Relaxed structures: TiSiC2

The Si and Ti atoms of TiSiC2 were arranged in different patterns on the sites that they share. All patterns used one cell of 16 atoms with 8 of these sites, and the atoms and the lattice relaxed.

TiSiC2 (P3m1), P3m1 order with 38% unlike pairs, relaxed in PBEsol (VASP):
{"group": "P3m1", "cell": {"a": 3.197, "c": 20.928}, "sites": [["C", "1a", 0, 0, 0.1236], ["C", "1a", 0, 0, 0.6228], ["C", "1b", "1/3", "2/3", 0.0079], ["C", "1b", "1/3", "2/3", 0.2562], ["C", "1b", "1/3", "2/3", 0.5042], ["C", "1b", "1/3", "2/3", 0.7416], ["C", "1c", "2/3", "1/3", 0.3718], ["C", "1c", "2/3", "1/3", 0.8748], ["Si", "1a", 0, 0, 0.0341], ["Si", "1a", 0, 0, 0.5306], ["Si", "1b", "1/3", "2/3", 0.6507], ["Si", "1c", "2/3", "1/3", 0.2825], ["Ti", "1b", "1/3", "2/3", 0.1567], ["Ti", "1b", "1/3", "2/3", 0.4048], ["Ti", "1b", "1/3", "2/3", 0.9081], ["Ti", "1c", "2/3", "1/3", 0.7775]]}

TiSiC2 (P3m1), P3m1 order with 25% unlike pairs, relaxed in PBEsol (VASP):
{"group": "P3m1", "cell": {"a": 3.187, "c": 21.053}, "sites": [["C", "1a", 0, 0, 0.1276], ["C", "1a", 0, 0, 0.6145], ["C", "1b", "1/3", "2/3", 0.0095], ["C", "1b", "1/3", "2/3", 0.2456], ["C", "1b", "1/3", "2/3", 0.4977], ["C", "1b", "1/3", "2/3", 0.747], ["C", "1c", "2/3", "1/3", 0.3802], ["C", "1c", "2/3", "1/3", 0.8774], ["Si", "1a", 0, 0, 0.0362], ["Si", "1a", 0, 0, 0.526], ["Si", "1b", "1/3", "2/3", 0.1557], ["Si", "1b", "1/3", "2/3", 0.4065], ["Ti", "1b", "1/3", "2/3", 0.65], ["Ti", "1b", "1/3", "2/3", 0.9108], ["Ti", "1c", "2/3", "1/3", 0.2821], ["Ti", "1c", "2/3", "1/3", 0.7813]]}

TiSiC2 (P3m1), P3m1 order with 12% unlike pairs, relaxed in PBEsol (VASP):
{"group": "P3m1", "cell": {"a": 3.186, "c": 21.049}, "sites": [["C", "1a", 0, 0, 0.1255], ["C", "1a", 0, 0, 0.6236], ["C", "1b", "1/3", "2/3", 0.0063], ["C", "1b", "1/3", "2/3", 0.2439], ["C", "1b", "1/3", "2/3", 0.4936], ["C", "1b", "1/3", "2/3", 0.7558], ["C", "1c", "2/3", "1/3", 0.361], ["C", "1c", "2/3", "1/3", 0.8888], ["Si", "1a", 0, 0, 0.0346], ["Si", "1b", "1/3", "2/3", 0.1534], ["Si", "1b", "1/3", "2/3", 0.9153], ["Si", "1c", "2/3", "1/3", 0.2725], ["Ti", "1a", 0, 0, 0.5279], ["Ti", "1b", "1/3", "2/3", 0.3967], ["Ti", "1b", "1/3", "2/3", 0.6587], ["Ti", "1c", "2/3", "1/3", 0.7906]]}
